Trigonal Cs4SnGeCl12 from first principles

Cs4SnGeCl12 was derived from Cs4TiGeCl12 (R-3m; itself made from Cs2GeCl6 by substitution) by replacing Ti by Sn.

How was it computed?
PBEsol: plane-wave DFT, gave the structure
HSE06: hybrid DFT, at the PBEsol geometry
PET-OMat-S: machine-learned potential, relaxed for itself

Computing times, on virtual CPUs of a shared Intel Xeon (Granite Rapids) server
Method | k-points | One run
PBEsol | 3×3×3 | 80 s on 1 CPU
HSE06 | 2×2×2 | 1.8 min on 6 CPUs
PET-OMat-S | n/a | under 1 s on 1 CPU
One run is the wall time to compute the 18-atom cell from scratch, at fixed geometry with those k-points, plus any analysis of its bands, orbitals and charges, which differs between methods.

Where are the atoms?
Trigonal, R-3m (No. 166, hexagonal axes), with a = 7.279 Å, c = 35.600 Å
Cl 18h (0.0160, 0.5080, 0.1269), 18h (0.2995, 0.1498, 0.0375)
Sn 3b (0, 0, 1/2)
Ge 3a (0, 0, 0)
Cs 6c (0, 0, 0.1243), 6c (0, 0, 0.3742)

Sn has 6 Cl at 2.45 Å; Ge has 6 Cl at 2.31 Å.

What does the calculation predict?
Band gap (eV): PBEsol gives 2.32, HSE06 gives 3.71
Formation energy (eV/atom): PBEsol gives −1.560, PET-OMat-S gives −1.665
Volume per atom (Å³): PBEsol gives 30.25, PET-OMat-S gives 33.79
Mean static permittivity: PBEsol gives 6.0
Bulk modulus (GPa): PBEsol gives 11, PET-OMat-S gives 9
Harmonic-mean electron mass (m_e): PBEsol gives 0.606
Mean electronic permittivity: PBEsol gives 2.98
Shear modulus (GPa): PBEsol gives 6, PET-OMat-S gives 5
Debye temperature from elasticity (K): PBEsol gives 140, PET-OMat-S gives 124
Highest TO phonon at Γ (cm⁻¹): PBEsol gives 318, PET-OMat-S gives 302

In PBEsol the gap is direct; the valence edge is mainly Cl p; the conduction edge is mainly Cl p and Ge s.

What is known of its stability?
At 0 K, PBEsol finds no imaginary vibration at the zone centre.